Relaxed structures: BiSb3Se3Te3

In BiSb3Se3Te3, every Bi atom was replaced by Sc or As. Each began in the structure of BiSb3Se3Te3, and the atoms and the lattice relaxed within its symmetry.

BiSb3Se3Te3 (R3m), relaxed in PBE+D3(BJ) (VASP):
{"group": "R3m", "cell": {"a": 4.18, "c": 57.89}, "sites": [["Bi", "3a", 0, 0, 0.1986], ["Sb", "3a", 0, 0, 0.2998], ["Sb", "3a", 0, 0, 0.7026], ["Sb", "3a", 0, 0, 0.8017], ["Se", "3a", 0, 0, 0.395], ["Se", "3a", 0, 0, 0.4999], ["Se", "3a", 0, 0, 0.8926], ["Te", "3a", 0, 0, 0.0019], ["Te", "3a", 0, 0, 0.105], ["Te", "3a", 0, 0, 0.6029]]}
